Relaxed structures: In3GaSb4

In In3GaSb4, one Sb atom in 24 (site 6 of 8) was replaced by S, Se or Sn. All runs used one cell of 48 atoms, in which the atoms and the lattice relaxed.

In3GaSb4 (Cm), relaxed in r2SCAN:
{"group": "Cm", "cell": {"a": 7.906, "b": 4.567, "c": 29.96, "beta": 95.02}, "sites": [["Ga", "2a", 0.1267, 0, 0.38], ["Ga", "2a", 0.4984, 0, 0.4955], ["In", "2a", 0.0004, 0, 0.0013], ["In", "2a", 0.1243, 0.5, 0.8732], ["In", "2a", 0.2483, 0, 0.745], ["In", "2a", 0.2524, 0.5, 0.2576], ["In", "2a", 0.3723, 0.5, 0.6169], ["In", "2a", 0.3764, 0, 0.1295], ["Sb", "2a", 0.0929, 0.5, 0.7784], ["Sb", "2a", 0.0969, 0, 0.2906], ["Sb", "2a", 0.2169, 0, 0.6503], ["Sb", "2a", 0.2209, 0.5, 0.1626], ["Sb", "2a", 0.3406, 0.5, 0.5218], ["Sb", "2a", 0.3449, 0, 0.0345], ["Sb", "2a", 0.4688, 0, 0.4063], ["Sb", "2a", 0.4689, 0.5, 0.9064]]}

In3GaSb4 (Cm), relaxed in PBEsol:
{"group": "Cm", "cell": {"a": 7.866, "b": 4.545, "c": 29.777, "beta": 95.01}, "sites": [["Ga", "2a", 0.0015, 0.5, 0.5043], ["Ga", "2a", 0.3731, 0.5, 0.6193], ["In", "2a", 0.1235, 0.5, 0.8704], ["In", "2a", 0.1279, 0, 0.3836], ["In", "2a", 0.2474, 0, 0.742], ["In", "2a", 0.2518, 0.5, 0.2553], ["In", "2a", 0.3757, 0, 0.127], ["In", "2a", 0.4996, 0.5, 0.9987], ["Sb", "2a", 0.0311, 0, 0.0936], ["Sb", "2a", 0.0313, 0.5, 0.5939], ["Sb", "2a", 0.1551, 0.5, 0.9654], ["Sb", "2a", 0.1595, 0, 0.4786], ["Sb", "2a", 0.279, 0, 0.8371], ["Sb", "2a", 0.2833, 0.5, 0.35], ["Sb", "2a", 0.403, 0.5, 0.709], ["Sb", "2a", 0.4072, 0, 0.2218]]}

In3GaSb4 (Cm), relaxed in HSE06:
{"group": "Cm", "cell": {"a": 7.888, "b": 4.554, "c": 29.876, "beta": 95.06}, "sites": [["Ga", "2a", 0.1262, 0, 0.3787], ["Ga", "2a", 0.4985, 0, 0.4954], ["In", "2a", 0.0004, 0, 0.0014], ["In", "2a", 0.1245, 0.5, 0.8737], ["In", "2a", 0.2486, 0, 0.7459], ["In", "2a", 0.2522, 0.5, 0.2568], ["In", "2a", 0.3727, 0.5, 0.6181], ["In", "2a", 0.3763, 0, 0.1291], ["Sb", "2a", 0.0929, 0.5, 0.7787], ["Sb", "2a", 0.0965, 0, 0.2895], ["Sb", "2a", 0.217, 0, 0.651], ["Sb", "2a", 0.2207, 0.5, 0.162], ["Sb", "2a", 0.341, 0.5, 0.5228], ["Sb", "2a", 0.3448, 0, 0.0343], ["Sb", "2a", 0.4686, 0, 0.4059], ["Sb", "2a", 0.4689, 0.5, 0.9065]]}

S substituting for Sb (site 6 of 8) in In3GaSb4 (Cm), 1 in 24, relaxed in r2SCAN:
48
Lattice="0.0022 -7.8946 0.0019 -6.838 -3.9454 -0.0019 2.2674 -1.3091 -29.7054" pbc="T T T"
Sb -2.285 -9.205 -26.95
Sb -4.567 -5.256 -26.93
Sb -0.008 -5.258 -26.928
In -4.562 -10.516 -25.939
In -2.288 -6.578 -25.939
In -0.013 -2.624 -25.939
Sb -4.564 -10.517 -23.112
Sb -2.288 -6.576 -23.112
Sb -0.007 -2.627 -23.112
In -4.567 -7.888 -22.109
In -0.006 -7.889 -22.121
In -2.288 -3.942 -22.123
Sb -4.566 -7.888 -19.279
Sb -0.006 -7.89 -19.293
Sb -2.286 -3.942 -19.295
In -2.282 -9.207 -18.295
In -4.566 -5.251 -18.297
In -0.012 -5.261 -18.295
Sb -2.274 -9.212 -15.454
Sb -0.015 -5.265 -15.454
Sb -4.565 -5.246 -15.456
Ga -4.564 -10.493 -14.699
Ga -2.309 -6.587 -14.699
Ga 0.017 -2.641 -14.7
Sb -4.562 -10.509 -12.012
Sb -2.295 -6.582 -12.012
Sb 0.004 -2.634 -12.013
Ga -0.004 -7.891 -11.312
Ga -2.285 -3.943 -11.314
Ga -4.566 -7.888 -11.175
Sb -0.004 -7.894 -8.657
Sb -2.283 -3.942 -8.659
S -4.566 -7.888 -8.642
In -2.382 -9.149 -7.71
In -4.564 -5.366 -7.713
In 0.088 -5.206 -7.712
Sb -2.311 -9.19 -4.883
Sb -4.558 -5.302 -4.887
Sb 0.036 -5.243 -4.885
In -4.557 -10.549 -3.88
In -2.257 -6.566 -3.88
In -0.021 -2.619 -3.879
Sb -4.554 -10.538 -1.056
Sb -2.265 -6.574 -1.056
Sb -0.008 -2.627 -1.054
In -4.556 -7.894 -0.078
In 0.004 -7.895 -0.043
In -2.277 -3.948 -0.045

S substituting for Sb (site 6 of 8) in In3GaSb4 (Cm), 1 in 24, relaxed in PBEsol:
48
Lattice="0.0029 -7.8523 0.0024 -6.8018 -3.9236 -0.0024 2.2526 -1.3006 -29.5302" pbc="T T T"
Sb -2.275 -9.154 -26.795
Sb -4.546 -5.226 -26.77
Sb -0.011 -5.228 -26.767
In -4.539 -10.456 -25.787
In -2.28 -6.542 -25.787
In -0.017 -2.607 -25.785
Sb -4.54 -10.457 -22.975
Sb -2.279 -6.541 -22.975
Sb -0.009 -2.612 -22.974
In -4.546 -7.843 -21.975
In -0.007 -7.844 -21.991
In -2.278 -3.92 -21.993
Sb -4.543 -7.844 -19.159
Sb -0.006 -7.847 -19.179
Sb -2.275 -3.92 -19.181
In -2.269 -9.157 -18.186
In -4.543 -5.22 -18.186
In -0.015 -5.233 -18.184
Sb -2.259 -9.163 -15.36
Sb -4.54 -5.215 -15.362
Sb -0.017 -5.238 -15.359
Ga -4.54 -10.434 -14.615
Ga -2.299 -6.553 -14.615
Ga 0.018 -2.627 -14.616
Sb -4.537 -10.449 -11.94
Sb -2.284 -6.548 -11.94
Sb 0.006 -2.62 -11.941
Ga -0.003 -7.848 -11.255
Ga -2.273 -3.922 -11.257
Ga -4.542 -7.845 -11.098
Sb -0.004 -7.852 -8.61
S -4.542 -7.845 -8.586
Sb -2.27 -3.92 -8.612
In -2.373 -9.098 -7.666
In -4.54 -5.34 -7.671
In 0.091 -5.176 -7.668
Sb -2.3 -9.14 -4.854
Sb -4.535 -5.274 -4.859
Sb 0.037 -5.214 -4.856
In -4.534 -10.494 -3.859
In -2.244 -6.528 -3.859
In -0.024 -2.603 -3.856
Sb -4.53 -10.482 -1.051
Sb -2.252 -6.537 -1.051
Sb -0.01 -2.611 -1.047
In -4.532 -7.851 -0.084
In 0.003 -7.852 -0.04
In -2.267 -3.926 -0.043

S substituting for Sb (site 6 of 8) in In3GaSb4 (Cm), 1 in 24, relaxed in HSE06:
48
Lattice="-0.0019 -7.8838 -0.0006 -6.8266 -3.9436 0.0006 2.2785 -1.3155 -29.7626" pbc="T T T"
Sb -2.273 -9.201 -26.996
Sb -4.548 -5.259 -26.979
Sb 0.002 -5.258 -26.979
In -4.545 -10.513 -25.991
In -2.273 -6.577 -25.991
In 0.001 -2.629 -25.991
Sb -4.55 -10.513 -23.165
Sb -2.275 -6.573 -23.165
Sb 0.003 -2.63 -23.166
In -4.549 -7.887 -22.168
In 0.002 -7.886 -22.178
In -2.273 -3.945 -22.177
Sb 0 -7.885 -19.351
Sb -2.274 -3.943 -19.351
Sb -4.551 -7.886 -19.339
In -2.272 -9.202 -18.355
In -4.549 -5.254 -18.355
In -0.002 -5.259 -18.355
Sb -2.266 -9.205 -15.516
Sb -0.011 -5.262 -15.516
Sb -4.551 -5.245 -15.516
Ga -4.552 -10.488 -14.732
Ga -2.298 -6.584 -14.732
Ga 0.023 -2.641 -14.731
Sb -4.553 -10.502 -12.044
Sb -2.286 -6.575 -12.044
Sb 0.009 -2.634 -12.043
Ga -0.001 -7.884 -11.323
Ga -2.276 -3.943 -11.323
Ga -4.551 -7.886 -11.177
Sb -0.001 -7.883 -8.665
Sb -2.276 -3.944 -8.664
S -4.551 -7.886 -8.647
In -2.367 -9.146 -7.702
In -4.55 -5.365 -7.701
In 0.093 -5.203 -7.701
Sb -2.308 -9.181 -4.875
Sb -4.552 -5.291 -4.874
Sb 0.028 -5.239 -4.874
In -4.552 -10.534 -3.869
In -2.258 -6.561 -3.869
In -0.018 -2.618 -3.87
Sb -4.552 -10.522 -1.045
Sb -2.268 -6.566 -1.045
Sb -0.009 -2.623 -1.045
In -4.551 -7.886 -0.065
In 0 -7.884 -0.039
In -2.275 -3.943 -0.039

Se substituting for Sb (site 6 of 8) in In3GaSb4 (Cm), 1 in 24, relaxed in r2SCAN:
48
Lattice="0.0028 -7.907 0.0021 -6.8491 -3.951 -0.0021 2.2704 -1.3108 -29.7637" pbc="T T T"
Sb -2.289 -9.219 -26.987
Sb -4.575 -5.264 -26.975
Sb -0.008 -5.265 -26.973
In -4.571 -10.533 -25.986
In -2.292 -6.586 -25.986
In -0.013 -2.628 -25.985
Sb -4.571 -10.534 -23.158
Sb -2.291 -6.585 -23.158
Sb -0.008 -2.631 -23.157
In -4.575 -7.899 -22.162
In -0.007 -7.901 -22.169
In -2.292 -3.948 -22.171
Sb -4.573 -7.9 -19.332
Sb -0.005 -7.903 -19.34
Sb -2.29 -3.948 -19.342
In -2.287 -9.22 -18.348
In -4.574 -5.261 -18.35
In -0.01 -5.268 -18.348
Sb -2.283 -9.223 -15.506
Sb -4.572 -5.26 -15.509
Sb -0.01 -5.27 -15.507
Ga -4.572 -10.519 -14.755
Ga -2.304 -6.592 -14.755
Ga 0.008 -2.639 -14.755
Sb -4.568 -10.534 -12.067
Sb -2.29 -6.587 -12.067
Sb -0.005 -2.632 -12.068
Ga -4.573 -7.9 -11.293
Ga -0.004 -7.903 -11.346
Ga -2.289 -3.949 -11.348
Se -4.573 -7.9 -8.651
Sb -0.003 -7.906 -8.68
Sb -2.286 -3.948 -8.682
In -2.322 -9.2 -7.683
In -4.571 -5.301 -7.687
In 0.026 -5.251 -7.685
Sb -2.307 -9.209 -4.859
Sb -4.565 -5.301 -4.863
Sb 0.029 -5.256 -4.861
In -4.565 -10.562 -3.861
In -2.264 -6.577 -3.861
In -0.019 -2.624 -3.859
Sb -4.561 -10.55 -1.036
Sb -2.272 -6.586 -1.036
Sb -0.004 -2.633 -1.034
In -4.563 -7.906 -0.055
In 0.004 -7.907 -0.031
In -2.281 -3.954 -0.033

Se substituting for Sb (site 6 of 8) in In3GaSb4 (Cm), 1 in 24, relaxed in PBEsol:
48
Lattice="0.0034 -7.8647 0.0025 -6.8127 -3.9294 -0.0025 2.2554 -1.3021 -29.5903" pbc="T T T"
Sb -2.28 -9.167 -26.832
Sb -4.554 -5.234 -26.816
Sb -0.011 -5.235 -26.814
In -4.549 -10.474 -25.834
In -2.283 -6.549 -25.834
In -0.017 -2.611 -25.833
Sb -4.548 -10.475 -23.022
Sb -2.282 -6.549 -23.022
Sb -0.01 -2.615 -23.021
In -4.554 -7.855 -22.031
In -0.008 -7.856 -22.04
In -2.283 -3.926 -22.042
Sb -4.551 -7.856 -19.216
Sb -0.006 -7.859 -19.227
Sb -2.279 -3.926 -19.229
In -2.276 -9.17 -18.24
In -4.551 -5.23 -18.242
In -0.013 -5.24 -18.239
Sb -2.269 -9.174 -15.414
Sb -4.548 -5.23 -15.416
Sb -0.011 -5.242 -15.414
Ga -4.547 -10.461 -14.673
Ga -2.293 -6.557 -14.673
Ga 0.008 -2.626 -14.673
Sb -4.544 -10.475 -11.997
Sb -2.279 -6.553 -11.997
Sb -0.004 -2.619 -11.998
Ga -0.003 -7.86 -11.287
Ga -2.277 -3.928 -11.29
Ga -4.55 -7.857 -11.219
Se -4.549 -7.857 -8.598
Sb -0.003 -7.864 -8.633
Sb -2.274 -3.926 -8.636
In -2.313 -9.148 -7.638
In -4.547 -5.274 -7.643
In 0.027 -5.221 -7.64
Sb -2.296 -9.158 -4.829
Sb -4.542 -5.273 -4.834
Sb 0.029 -5.226 -4.831
In -4.541 -10.506 -3.838
In -2.251 -6.54 -3.838
In -0.021 -2.609 -3.837
Sb -4.536 -10.494 -1.03
Sb -2.259 -6.55 -1.03
Sb -0.005 -2.618 -1.027
In -4.539 -7.863 -0.058
In 0.004 -7.864 -0.028
In -2.27 -3.932 -0.031

Se substituting for Sb (site 6 of 8) in In3GaSb4 (Cm), 1 in 24, relaxed in HSE06:
48
Lattice="-0.0024 -7.8964 -0.0009 -6.8373 -3.9503 0.0009 2.2839 -1.3186 -29.8279" pbc="T T T"
Sb -2.277 -9.216 -27.04
Sb -4.554 -5.269 -27.03
Sb 0.004 -5.267 -27.03
In -4.553 -10.533 -26.043
In -2.275 -6.587 -26.043
In 0.003 -2.635 -26.043
Sb -4.557 -10.532 -23.217
Sb -2.277 -6.583 -23.217
Sb 0.004 -2.635 -23.217
In -4.554 -7.901 -22.227
In 0.002 -7.9 -22.231
In -2.275 -3.951 -22.23
Sb -4.557 -7.9 -19.398
Sb 0 -7.899 -19.404
Sb -2.277 -3.95 -19.403
In -2.276 -9.216 -18.413
In -4.555 -5.266 -18.413
In 0.001 -5.268 -18.414
Sb -2.274 -9.218 -15.574
Sb -4.557 -5.26 -15.573
Sb -0.005 -5.268 -15.574
Ga -4.558 -10.516 -14.792
Ga -2.292 -6.59 -14.792
Ga 0.016 -2.642 -14.792
Sb -4.56 -10.53 -12.103
Sb -2.28 -6.581 -12.103
Sb 0.002 -2.634 -12.102
Ga -0.001 -7.898 -11.359
Ga -2.278 -3.95 -11.358
Ga -4.556 -7.9 -11.3
Se -4.558 -7.899 -8.654
Sb -0.001 -7.896 -8.688
Sb -2.279 -3.951 -8.688
In -2.308 -9.198 -7.675
In -4.557 -5.302 -7.673
In 0.031 -5.248 -7.674
Sb -2.304 -9.2 -4.851
Sb 0.02 -5.251 -4.85
Sb -4.559 -5.291 -4.849
In -0.015 -2.624 -3.85
In -4.56 -10.548 -3.849
In -2.265 -6.573 -3.849
Sb -4.561 -10.535 -1.025
Sb -2.276 -6.578 -1.025
Sb -0.006 -2.629 -1.026
In -4.559 -7.898 -0.041
In -0.002 -7.897 -0.027
In -2.279 -3.949 -0.026

Sn substituting for Sb (site 6 of 8) in In3GaSb4 (Cm), 1 in 24, relaxed in r2SCAN:
48
Lattice="-0.0058 -7.9097 -0.011 -6.8471 -3.9599 0.011 2.3518 -1.3578 -29.826" pbc="T T T"
Sb -2.229 -9.264 -27.031
Sb -4.506 -5.312 -27.026
Sb 0.057 -5.308 -27.037
In -4.505 -10.589 -26.044
In -2.219 -6.63 -26.044
In 0.066 -2.676 -26.045
Sb -4.515 -10.582 -23.214
Sb -2.23 -6.625 -23.214
Sb 0.052 -2.668 -23.214
In -4.507 -7.949 -22.223
In 0.057 -7.945 -22.229
In -2.222 -3.993 -22.218
Sb -4.522 -7.94 -19.398
Sb 0.041 -7.935 -19.402
Sb -2.239 -3.984 -19.391
In -2.236 -9.26 -18.406
In -4.515 -5.31 -18.394
In 0.051 -5.301 -18.405
Sb -2.251 -9.251 -15.569
Sb -4.526 -5.306 -15.56
Sb 0.043 -5.294 -15.571
Ga -4.525 -10.583 -14.785
Ga -2.234 -6.615 -14.785
Ga 0.039 -2.66 -14.78
Sb -4.535 -10.569 -12.124
Sb -2.252 -6.614 -12.124
Sb 0.036 -2.659 -12.114
Ga -4.519 -7.942 -11.296
Ga 0.033 -7.931 -11.319
Ga -2.246 -3.98 -11.308
Sn -4.562 -7.917 -8.674
Sb 0.004 -7.912 -8.652
Sb -2.277 -3.963 -8.641
In -2.298 -9.224 -7.705
In -4.549 -5.331 -7.687
In 0.052 -5.261 -7.698
Sb -2.285 -9.232 -4.862
Sb -0.026 -5.279 -4.858
Sb -4.573 -5.255 -4.847
In -4.572 -10.534 -3.866
In -2.301 -6.599 -3.866
In 0.01 -2.643 -3.873
Sb -4.578 -10.541 -1.028
Sb -2.297 -6.59 -1.028
Sb -0.009 -2.633 -1.033
In -0.008 -7.909 -0.057
In -4.572 -7.911 -0.037
In -2.287 -3.955 -0.046

Sn substituting for Sb (site 6 of 8) in In3GaSb4 (Cm), 1 in 24, relaxed in PBEsol:
48
Lattice="-0.0037 -7.8818 -0.0077 -6.824 -3.9441 0.0077 2.3241 -1.3418 -29.5733" pbc="T T T"
Sb -2.236 -9.221 -26.791
Sb -4.506 -5.283 -26.794
Sb 0.043 -5.28 -26.802
In -4.507 -10.542 -25.822
In -2.228 -6.594 -25.822
In 0.049 -2.656 -25.823
Sb -4.515 -10.536 -23.005
Sb -2.237 -6.59 -23.005
Sb 0.038 -2.65 -23.005
In -4.507 -7.91 -22.031
In 0.038 -7.908 -22.032
In -2.233 -3.965 -22.024
Sb -4.519 -7.903 -19.217
Sb 0.027 -7.9 -19.218
Sb -2.245 -3.96 -19.21
In -2.243 -9.217 -18.235
In -4.515 -5.28 -18.23
In 0.035 -5.273 -18.238
Sb -2.257 -9.209 -15.411
Sb -4.524 -5.278 -15.407
Sb 0.03 -5.267 -15.415
Ga -4.524 -10.534 -14.671
Ga -2.242 -6.583 -14.671
Ga 0.025 -2.642 -14.667
Sb -4.529 -10.524 -12.01
Sb -2.254 -6.584 -12.01
Sb 0.026 -2.643 -12.003
Ga 0.024 -7.897 -11.25
Ga -4.519 -7.903 -11.25
Ga -2.249 -3.958 -11.243
Sn -4.547 -7.887 -8.622
Sb 0.004 -7.884 -8.586
Sb -2.27 -3.947 -8.578
In -2.296 -9.186 -7.652
In -4.538 -5.306 -7.64
In 0.046 -5.241 -7.648
Sb -2.269 -9.202 -4.826
Sb -0.02 -5.263 -4.823
Sb -4.553 -5.237 -4.815
In -4.552 -10.495 -3.841
In -2.291 -6.579 -3.841
In 0.015 -2.637 -3.846
Sb -4.556 -10.505 -1.018
Sb -2.285 -6.57 -1.018
Sb -0.002 -2.627 -1.022
In -0.003 -7.883 -0.058
In -2.275 -3.942 -0.05
In -4.552 -7.884 -0.035

Sn substituting for Sb (site 6 of 8) in In3GaSb4 (Cm), 1 in 24, relaxed in HSE06:
48
Lattice="0.0041 -7.8731 -0.0017 -6.8204 -3.933 0.0017 2.2849 -1.3192 -29.9253" pbc="T T T"
Sb -2.262 -9.188 -27.118
Sb -4.538 -5.25 -27.122
Sb 0.01 -5.253 -27.123
In -4.537 -10.499 -26.129
In -2.264 -6.563 -26.129
In 0.009 -2.629 -26.13
Sb -4.533 -10.501 -23.303
Sb -2.261 -6.565 -23.303
Sb 0.009 -2.629 -23.304
In -4.537 -7.875 -22.314
In 0.013 -7.877 -22.312
In -2.264 -3.941 -22.31
Sb -4.535 -7.876 -19.49
Sb 0.014 -7.878 -19.486
Sb -2.262 -3.942 -19.484
In -2.262 -9.188 -18.495
In -4.537 -5.254 -18.492
In 0.014 -5.252 -18.494
Sb -2.269 -9.184 -15.663
Sb -4.539 -5.257 -15.66
Sb 0.015 -5.249 -15.662
Ga -4.537 -10.509 -14.839
Ga -2.256 -6.558 -14.839
Ga -0.002 -2.622 -14.837
Sb -4.535 -10.499 -12.176
Sb -2.264 -6.565 -12.176
Sb 0.01 -2.629 -12.174
Ga -4.536 -7.875 -11.33
Ga 0.012 -7.877 -11.348
Ga -2.265 -3.94 -11.347
Sn -4.543 -7.871 -8.711
Sb 0.006 -7.872 -8.673
Sb -2.272 -3.938 -8.672
In -2.302 -9.165 -7.682
In -4.547 -5.286 -7.674
In 0.036 -5.228 -7.676
Sb -2.255 -9.192 -4.851
Sb -0.01 -5.257 -4.846
Sb -4.545 -5.231 -4.845
In -4.542 -10.479 -3.846
In -2.284 -6.568 -3.846
In 0.012 -2.63 -3.845
Sb -4.544 -10.49 -1.016
Sb -2.275 -6.561 -1.016
Sb 0.001 -2.624 -1.015
In -4.548 -7.869 -0.018
In 0.002 -7.871 -0.029
In -2.275 -3.935 -0.027
